Li4SO3 (P3m1)

Li4SO3 was derived from LiO (P63/mmc) by replacing 25% of the O by S in an ordered pattern.

How was it computed?
Structure relaxed by PBEsol in the program VASP. Relaxed separately: the machine-learned potential MACE-MPA-0.

Computing times, on virtual CPUs of a shared server
Method | k-points | One run
PBEsol (VASP) | 13×13×5 | 66 s on 1 CPU
MACE-MPA-0 | n/a | under 1 s on 1 CPU
One run is the wall time to compute the 8-atom cell from scratch, at fixed geometry with those k-points, plus any analysis of its bands, orbitals and charges, which differs between methods.

The density of states is a broadened average over interpolated bands, and can be 20% or more from the value at the Fermi level itself. The formation energy's elemental references include the S8 molecule.

What does the calculation predict?
Formation energy (eV/atom): PBEsol gives −1.277, MACE-MPA-0 gives −1.341
Volume per atom (Å³): PBEsol gives 9.86, MACE-MPA-0 gives 10.05
Density of states within 0.4 eV of E_F (states/eV per atom): PBEsol gives 0.07

It has no band gap in PBEsol, and the states at the Fermi level are mainly S p and O p.

What is known of its stability?
At 0 K, PBEsol finds it unstable, with imaginary vibration at the zone centre (down to 103i cm⁻¹).

Where are the atoms?
The crystal is trigonal (P3m1). Its primitive cell in POSCAR format:
Li4SO3
1.0
1.6868 0 2.9216
1.6868 0 -2.9216
0 8.0066 0
Li S O
4 1 3
Direct
0 0 0.0123
0 0 0.4788
0.3333 0.6667 0.2413
0.6667 0.3333 0.7948
0.3333 0.6667 0.64
0.6667 0.3333 0.1395
0.6667 0.3333 0.332
0.3333 0.6667 0.8611